PNS2Cl6 (Immm)

This crystal was built from SbNS2Cl6 (Immm) by replacing Sb by P.

We optimised the atoms and lattice with plane-wave HSE06+D3 in VASP, keeping the symmetry. We then ran G0W0@HSE06 (VASP) on the result. For comparison we relaxed it with r2SCAN+D3(BJ) (VASP).

Computing times, on virtual CPUs of a shared Intel Xeon server
Method | k-points | One run
HSE06+D3 (VASP) | 3×3×3 | 4.2 min on 8 CPUs
r2SCAN+D3(BJ) (VASP) | 5×5×5 | 6.5 min on 1 CPU
TASK (VASP) | 5×5×5 | 4.6 min on 1 CPU
G0W0@HSE06 (VASP) | 2×2×2 | 15 min on 16 CPUs
evGW0@r2SCAN (VASP) | 2×2×2 | 23 min on 16 CPUs
G0W0+BSE (VASP) | 4×4×4 | 18 min on 16 CPUs
One run is the wall time to compute the 10-atom cell from scratch, at fixed geometry with those k-points, plus any analysis of its bands, orbitals and charges, which differs between methods. Semilocal runs correct the energies, forces and stresses of HSE06+D3 (VASP) for a coarse k-mesh, and a single run's time leaves them out. The time of a method with +BSE in its name includes its semilocal bands and screening, but not the run whose gap it borrows.

The G0W0@HSE06 gap is rough, as its basis and k-mesh aren't fully converged. The formation energy's elemental references include orthorhombic P and the S8 molecule. HSE06+D3 (VASP): In tests on layered crystals, this functional mostly had a layer's own lattice within 1%, but put the layers 2 to 3% too far apart. The HSE06+D3 k-mesh is coarse, which can put its gap about 0.05 eV off.

The crystal is orthorhombic (Immm). Its primitive cell in fractional coordinates:
a, b, c = 6.966, 6.966, 6.966 Å; α, β, γ = 119.93°, 112.7°, 96.61°
N 0.5 0.5 0
S 0.6911 0.5 0.1911
S 0.3089 0.5 0.8089
Cl 0.2761 0 0.2761
Cl 0.7239 0 0.7239
Cl 0.163 0.3812 0.2182
Cl 0.837 0.6188 0.7818
Cl 0.163 0.9449 0.7818
Cl 0.837 0.0551 0.2182
P 0 0 0

At 0 K, the machine-learned potential PET-OMAD-S+D3(BJ) finds almost no stiffness against one strain.

Band gap (eV): HSE06+D3 gives 2.72, G0W0@HSE06 gives 4.51, r2SCAN+D3(BJ) gives 1.77
Formation energy (eV/atom): r2SCAN+D3(BJ) gives −0.412
Volume per atom (Å³): HSE06+D3 gives 24.95, r2SCAN+D3(BJ) gives 23.16
Harmonic-mean electron mass (m_e): HSE06+D3 gives 1.933, r2SCAN+D3(BJ) gives 0.755

In HSE06+D3 the gap is indirect; the valence edge is mainly Cl p. The self-consistent evGW0@r2SCAN in the program VASP gives a band gap of 4.56 eV. Excitons were added by the Bethe-Salpeter equation (G0W0+BSE, in VASP), on r2SCAN bands moved rigidly to the gap of G0W0@HSE06. In tests, such excitons' binding energies lay 10 to 90% above those of published calculations. The ions are held still. In a polar crystal their screening weakens the real binding, at times severalfold if it is well under 1 eV. The equation's k-mesh and limited bands can put its refractive index 5% off, or 10% near the absorption edge. Too narrow a borrowed gap puts the excitons too low by as much, and an index too high. In G0W0+BSE, the lowest direct exciton's binding energy is 1.86 eV, the lowest bright exciton's energy is 3.87 eV and the mean refractive index at 589 nm is 1.92. The binding energy counts from the smallest direct gap, and that exciton is dark or weak.